Relaxed structures: VSe2

In VSe2, every V atom was replaced by Mn or Nb. Each began in the structure of VSe2, and the atoms and the lattice relaxed within its symmetry.

VSe2 (P63/mmc), spin-polarized, relaxed in optB88-vdW (VASP):
{"group": "P6_3/mmc", "cell": {"a": 3.35, "c": 12.817}, "sites": [["Se", "4f", "1/3", "2/3", 0.6254], ["V", "2c", "1/3", "2/3", 0.25]]}

MnSe2 (P63/mmc), spin-polarized, not the ground state, relaxed in r2SCAN+rVV10 (our DFT code):
{"group": "P6_3/mmc", "cell": {"a": 3.486, "c": 12.067}, "sites": [["Mn", "2c", "1/3", "2/3", 0.25], ["Se", "4f", "1/3", "2/3", 0.6252]]}

MnSe2 (P63/mmc), spin-polarized, not the ground state, relaxed in rVV10 (our DFT code) (doubtful: it relaxed to a cell whose proportions differ from the given one's by over 8%):
{"group": "P6_3/mmc", "cell": {"a": 3.313, "c": 12.402}, "sites": [["Mn", "2c", "1/3", "2/3", 0.25], ["Se", "4f", "1/3", "2/3", 0.6272]]}

MnSe2 (P63/mmc), spin-polarized, not the ground state, relaxed in optB88-vdW (VASP) (doubtful):
{"group": "P6_3/mmc", "cell": {"a": 3.341, "c": 12.408}, "sites": [["Mn", "2c", "1/3", "2/3", 0.25], ["Se", "4f", "1/3", "2/3", 0.6274]]}

MnSe2 (P63/mmc), spin-polarized, not the ground state, relaxed in BEEF-vdW (VASP):
{"group": "P6_3/mmc", "cell": {"a": 3.505, "c": 12.53}, "sites": [["Mn", "2c", "1/3", "2/3", 0.25], ["Se", "4f", "1/3", "2/3", 0.6286]]}

NbSe2 (P63/mmc), relaxed in optB88-vdW (VASP):
{"group": "P6_3/mmc", "cell": {"a": 3.48, "c": 13.02}, "sites": [["Nb", "2c", "1/3", "2/3", 0.25], ["Se", "4f", "1/3", "2/3", 0.6207]]}

NbSe2 (P63/mmc), relaxed in BEEF-vdW (VASP):
{"group": "P6_3/mmc", "cell": {"a": 3.486, "c": 13.748}, "sites": [["Nb", "2c", "1/3", "2/3", 0.25], ["Se", "4f", "1/3", "2/3", 0.6275]]}

MnSe2 (P63/mmc), held on the lattice of VSe2, spin-polarized, relaxed in r2SCAN+rVV10 (our DFT code):
{"group": "P6_3/mmc", "cell": {"a": 3.333, "c": 12.858}, "sites": [["Mn", "2c", "1/3", "2/3", 0.25], ["Se", "4f", "1/3", "2/3", 0.6277]]}

MnSe2 (P63/mmc), held on the lattice of VSe2, spin-polarized, relaxed in rVV10 (our DFT code):
{"group": "P6_3/mmc", "cell": {"a": 3.378, "c": 12.799}, "sites": [["Mn", "2c", "1/3", "2/3", 0.25], ["Se", "4f", "1/3", "2/3", 0.6294]]}

MnSe2 (P63/mmc), held on the lattice of VSe2, spin-polarized, relaxed in optB88-vdW (VASP):
{"group": "P6_3/mmc", "cell": {"a": 3.351, "c": 12.816}, "sites": [["Mn", "2c", "1/3", "2/3", 0.25], ["Se", "4f", "1/3", "2/3", 0.6309]]}

MnSe2 (P63/mmc), held on the lattice of VSe2, spin-polarized, relaxed in BEEF-vdW (VASP):
{"group": "P6_3/mmc", "cell": {"a": 3.363, "c": 13.725}, "sites": [["Mn", "2c", "1/3", "2/3", 0.25], ["Se", "4f", "1/3", "2/3", 0.6378]]}
